Relaxed structures: Ca2ZrTiO6

In Ca2ZrTiO6, every Ca atom was replaced by Sr or Ba. Each began in the structure of Ca2ZrTiO6, and the atoms and the lattice relaxed within its symmetry.

Ca2ZrTiO6 (P4/mmm), unstable to distortion according to a learned potential, relaxed in PBEsol (GPAW):
{"group": "P4/mmm", "cell": {"a": 3.99, "c": 7.919}, "sites": [["Ca", "2h", 0.5, 0.5, 0.2318], ["O", "2e", 0, 0.5, 0.5], ["O", "2f", 0, 0.5, 0], ["O", "2g", 0, 0, 0.2385], ["Ti", "1a", 0, 0, 0], ["Zr", "1b", 0, 0, 0.5]]}

Sr2ZrTiO6 (P4/mmm), held on the lattice of Ca2ZrTiO6, relaxed in PBEsol (GPAW):
{"group": "P4/mmm", "cell": {"a": 3.99, "c": 7.919}, "sites": [["O", "2e", 0, 0.5, 0.5], ["O", "2f", 0, 0.5, 0], ["O", "2g", 0, 0, 0.2394], ["Sr", "2h", 0.5, 0.5, 0.2376], ["Ti", "1a", 0, 0, 0], ["Zr", "1b", 0, 0, 0.5]]}
